Relaxed structures: GaAs

Biaxial strain was applied to GaAs in the (001) plane. Positive strain is tensile. The atoms and the rest of the lattice relaxed, so that the only stress is the imposed one.

GaAs (F-43m), -1% biaxial strain in the (001) plane, relaxed in PBEsol (Quantum ESPRESSO):
{"group": "I-4m2", "cell": {"a": 3.964, "c": 5.715}, "sites": [["As", "2d", 0, 0.5, 0.75], ["Ga", "2a", 0, 0, 0]]}

GaAs (F-43m), -1% biaxial strain in the (001) plane, relaxed in r2SCAN+D3(BJ) (GPAW):
{"group": "I-4m2", "cell": {"a": 3.957, "c": 5.703}, "sites": [["As", "2d", 0, 0.5, 0.75], ["Ga", "2a", 0, 0, 0]]}

GaAs (F-43m), -1% biaxial strain in the (001) plane, relaxed in PBE (CP2K):
{"group": "I-4m2", "cell": {"a": 4.03, "c": 5.805}, "sites": [["As", "2d", 0, 0.5, 0.75], ["Ga", "2a", 0, 0, 0]]}

GaAs (F-43m), -2% biaxial strain in the (001) plane, relaxed in PBEsol (Quantum ESPRESSO):
{"group": "I-4m2", "cell": {"a": 3.924, "c": 5.766}, "sites": [["As", "2d", 0, 0.5, 0.75], ["Ga", "2a", 0, 0, 0]]}

GaAs (F-43m), -2% biaxial strain in the (001) plane, relaxed in r2SCAN+D3(BJ) (GPAW):
{"group": "I-4m2", "cell": {"a": 3.917, "c": 5.754}, "sites": [["As", "2d", 0, 0.5, 0.75], ["Ga", "2a", 0, 0, 0]]}

GaAs (F-43m), -2% biaxial strain in the (001) plane, relaxed in PBE (CP2K):
{"group": "I-4m2", "cell": {"a": 3.989, "c": 5.854}, "sites": [["As", "2d", 0, 0.5, 0.75], ["Ga", "2a", 0, 0, 0]]}

GaAs (F-43m), -3% biaxial strain in the (001) plane, relaxed in PBEsol (Quantum ESPRESSO):
{"group": "I-4m2", "cell": {"a": 3.884, "c": 5.817}, "sites": [["As", "2d", 0, 0.5, 0.75], ["Ga", "2a", 0, 0, 0]]}

GaAs (F-43m), -3% biaxial strain in the (001) plane, relaxed in r2SCAN+D3(BJ) (GPAW):
{"group": "I-4m2", "cell": {"a": 3.877, "c": 5.803}, "sites": [["As", "2d", 0, 0.5, 0.75], ["Ga", "2a", 0, 0, 0]]}

GaAs (F-43m), -3% biaxial strain in the (001) plane, relaxed in PBE (CP2K):
{"group": "I-4m2", "cell": {"a": 3.949, "c": 5.902}, "sites": [["As", "2d", 0, 0.5, 0.75], ["Ga", "2a", 0, 0, 0]]}

GaAs (F-43m), -3% biaxial strain in the (001) plane, other dimensions held, relaxed in PBEsol (Quantum ESPRESSO):
{"group": "I-4m2", "cell": {"a": 3.884, "c": 5.663}, "sites": [["As", "2d", 0, 0.5, 0.75], ["Ga", "2a", 0, 0, 0]]}

GaAs (F-43m), -3% biaxial strain in the (001) plane, other dimensions held, relaxed in r2SCAN+D3(BJ) (GPAW):
{"group": "I-4m2", "cell": {"a": 3.877, "c": 5.653}, "sites": [["As", "2d", 0, 0.5, 0.75], ["Ga", "2a", 0, 0, 0]]}

GaAs (F-43m), -3% biaxial strain in the (001) plane, other dimensions held, relaxed in PBE (CP2K):
{"group": "I-4m2", "cell": {"a": 3.949, "c": 5.757}, "sites": [["As", "2d", 0, 0.5, 0.75], ["Ga", "2a", 0, 0, 0]]}
